Relaxed structures: ScZr2Zn3

In ScZr2Zn3, a fraction x of the Zr atoms was replaced by Hf. Every composition used one cell of 12 atoms with 4 of these sites, and the atoms and the lattice relaxed.

ScZr2Zn3 (P4/mmm), relaxed in PBEsol:
{"group": "P4/mmm", "cell": {"a": 3.267, "c": 10.031}, "sites": [["Sc", "1a", 0, 0, 0], ["Zn", "1d", 0.5, 0.5, 0.5], ["Zn", "2h", 0.5, 0.5, 0.1624], ["Zr", "2g", 0, 0, 0.3329]]}

ScZr2Zn3 (P4/mmm), relaxed in HSE06:
{"group": "P4/mmm", "cell": {"a": 3.311, "c": 10.162}, "sites": [["Sc", "1a", 0, 0, 0], ["Zn", "1d", 0.5, 0.5, 0.5], ["Zn", "2h", 0.5, 0.5, 0.1642], ["Zr", "2g", 0, 0, 0.3332]]}

ScZr2Zn3 (P4/mmm), relaxed in HSE12s:
{"group": "P4/mmm", "cell": {"a": 3.32, "c": 10.192}, "sites": [["Sc", "1a", 0, 0, 0], ["Zn", "1d", 0.5, 0.5, 0.5], ["Zn", "2h", 0.5, 0.5, 0.1647], ["Zr", "2g", 0, 0, 0.3336]]}

Sc2HfZr3Zn6 (I4mm), relaxed in PBEsol:
{"group": "I4mm", "cell": {"a": 4.62, "c": 19.957}, "sites": [["Hf", "2a", 0, 0, 0.1665], ["Sc", "2a", 0, 0, 0.0013], ["Sc", "2a", 0, 0, 0.4992], ["Zn", "4b", 0, 0.5, 0.0823], ["Zn", "4b", 0, 0.5, 0.2489], ["Zn", "4b", 0, 0.5, 0.4187], ["Zr", "2a", 0, 0, 0.3324], ["Zr", "2a", 0, 0, 0.6665], ["Zr", "2a", 0, 0, 0.8342]]}

Sc2HfZr3Zn6 (I4mm), relaxed in HSE06:
{"group": "I4mm", "cell": {"a": 4.682, "c": 20.244}, "sites": [["Hf", "2a", 0, 0, 0.1665], ["Sc", "2a", 0, 0, 0.0011], ["Sc", "2a", 0, 0, 0.4992], ["Zn", "4b", 0, 0.5, 0.0829], ["Zn", "4b", 0, 0.5, 0.2492], ["Zn", "4b", 0, 0.5, 0.4179], ["Zr", "2a", 0, 0, 0.3323], ["Zr", "2a", 0, 0, 0.6668], ["Zr", "2a", 0, 0, 0.8341]]}

Sc2HfZr3Zn6 (I4mm), relaxed in HSE12s:
{"group": "I4mm", "cell": {"a": 4.696, "c": 20.294}, "sites": [["Hf", "2a", 0, 0, 0.1667], ["Sc", "2a", 0, 0, 0.001], ["Sc", "2a", 0, 0, 0.4993], ["Zn", "4b", 0, 0.5, 0.0831], ["Zn", "4b", 0, 0.5, 0.2493], ["Zn", "4b", 0, 0.5, 0.4176], ["Zr", "2a", 0, 0, 0.3323], ["Zr", "2a", 0, 0, 0.6669], ["Zr", "2a", 0, 0, 0.8339]]}

ScHfZrZn3 (I4/mmm), relaxed in PBEsol:
{"group": "I4/mmm", "cell": {"a": 4.62, "c": 19.851}, "sites": [["Hf", "4e", 0, 0, 0.1659], ["Sc", "2a", 0, 0, 0], ["Sc", "2b", 0, 0, 0.5], ["Zn", "4d", 0, 0.5, 0.25], ["Zn", "8g", 0, 0.5, 0.0824], ["Zr", "4e", 0, 0, 0.3324]]}

ScHfZrZn3 (I4/mmm), relaxed in HSE06:
{"group": "I4/mmm", "cell": {"a": 4.681, "c": 20.154}, "sites": [["Hf", "4e", 0, 0, 0.1658], ["Sc", "2a", 0, 0, 0], ["Sc", "2b", 0, 0, 0.5], ["Zn", "4d", 0, 0.5, 0.25], ["Zn", "8g", 0, 0.5, 0.0829], ["Zr", "4e", 0, 0, 0.3323]]}

ScHfZrZn3 (I4/mmm), relaxed in HSE12s:
{"group": "I4/mmm", "cell": {"a": 4.695, "c": 20.209}, "sites": [["Hf", "4e", 0, 0, 0.166], ["Sc", "2a", 0, 0, 0], ["Sc", "2b", 0, 0, 0.5], ["Zn", "4d", 0, 0.5, 0.25], ["Zn", "8g", 0, 0.5, 0.0831], ["Zr", "4e", 0, 0, 0.3322]]}

Sc2Hf3ZrZn6 (I4mm), relaxed in PBEsol:
{"group": "I4mm", "cell": {"a": 4.617, "c": 19.769}, "sites": [["Hf", "2a", 0, 0, 0.1676], ["Hf", "2a", 0, 0, 0.333], ["Hf", "2a", 0, 0, 0.666], ["Sc", "2a", 0, 0, 0.0012], ["Sc", "2a", 0, 0, 0.4992], ["Zn", "4b", 0, 0.5, 0.0836], ["Zn", "4b", 0, 0.5, 0.2489], ["Zn", "4b", 0, 0.5, 0.4175], ["Zr", "2a", 0, 0, 0.833]]}

Sc2Hf3ZrZn6 (I4mm), relaxed in HSE06:
{"group": "I4mm", "cell": {"a": 4.68, "c": 20.084}, "sites": [["Hf", "2a", 0, 0, 0.1675], ["Hf", "2a", 0, 0, 0.3332], ["Hf", "2a", 0, 0, 0.666], ["Sc", "2a", 0, 0, 0.001], ["Sc", "2a", 0, 0, 0.4993], ["Zn", "4b", 0, 0.5, 0.0838], ["Zn", "4b", 0, 0.5, 0.2491], ["Zn", "4b", 0, 0.5, 0.4171], ["Zr", "2a", 0, 0, 0.8331]]}

Sc2Hf3ZrZn6 (I4mm), relaxed in HSE12s:
{"group": "I4mm", "cell": {"a": 4.693, "c": 20.152}, "sites": [["Hf", "2a", 0, 0, 0.1676], ["Hf", "2a", 0, 0, 0.3331], ["Hf", "2a", 0, 0, 0.6661], ["Sc", "2a", 0, 0, 0.0009], ["Sc", "2a", 0, 0, 0.4993], ["Zn", "4b", 0, 0.5, 0.0839], ["Zn", "4b", 0, 0.5, 0.2492], ["Zn", "4b", 0, 0.5, 0.4169], ["Zr", "2a", 0, 0, 0.8329]]}

ScHf2Zn3 (P4/mmm), relaxed in r2SCAN:
{"group": "P4/mmm", "cell": {"a": 3.287, "c": 9.924}, "sites": [["Hf", "2g", 0, 0, 0.3342], ["Sc", "1a", 0, 0, 0], ["Zn", "1d", 0.5, 0.5, 0.5], ["Zn", "2h", 0.5, 0.5, 0.1682]]}

ScHf2Zn3 (P4/mmm), relaxed in PBEsol:
{"group": "P4/mmm", "cell": {"a": 3.262, "c": 9.848}, "sites": [["Hf", "2g", 0, 0, 0.334], ["Sc", "1a", 0, 0, 0], ["Zn", "1d", 0.5, 0.5, 0.5], ["Zn", "2h", 0.5, 0.5, 0.1672]]}

ScHf2Zn3 (P4/mmm), relaxed in HSE06:
{"group": "P4/mmm", "cell": {"a": 3.304, "c": 10.029}, "sites": [["Hf", "2g", 0, 0, 0.3337], ["Sc", "1a", 0, 0, 0], ["Zn", "1d", 0.5, 0.5, 0.5], ["Zn", "2h", 0.5, 0.5, 0.1674]]}

ScHf2Zn3 (P4/mmm), relaxed in HSE12s:
{"group": "P4/mmm", "cell": {"a": 3.313, "c": 10.062}, "sites": [["Hf", "2g", 0, 0, 0.3339], ["Sc", "1a", 0, 0, 0], ["Zn", "1d", 0.5, 0.5, 0.5], ["Zn", "2h", 0.5, 0.5, 0.1676]]}
